Relaxed structures: Ba3Ni2O6

In Ba3Ni2O6, every Ni atom was replaced by V or Co. Each began in the structure of Ba3Ni2O6, and the atoms and the lattice relaxed within its symmetry.

Ba3V2O6 (I4/mmm), spin-polarized, relaxed in PBEsol (Quantum ESPRESSO):
{"group": "I4/mmm", "cell": {"a": 3.901, "c": 21.555}, "sites": [["Ba", "2a", 0, 0, 0], ["Ba", "4e", 0, 0, 0.1834], ["O", "4e", 0, 0, 0.3111], ["O", "8g", 0, 0.5, 0.0913], ["V", "4e", 0, 0, 0.4005]]}

Ba3Co2O6 (I4/mmm), spin-polarized, unstable to distortion according to a learned potential, relaxed in PBEsol (Quantum ESPRESSO):
{"group": "I4/mmm", "cell": {"a": 3.869, "c": 21.529}, "sites": [["Ba", "2a", 0, 0, 0], ["Ba", "4e", 0, 0, 0.1822], ["Co", "4e", 0, 0, 0.4006], ["O", "4e", 0, 0, 0.309], ["O", "8g", 0, 0.5, 0.0882]]}
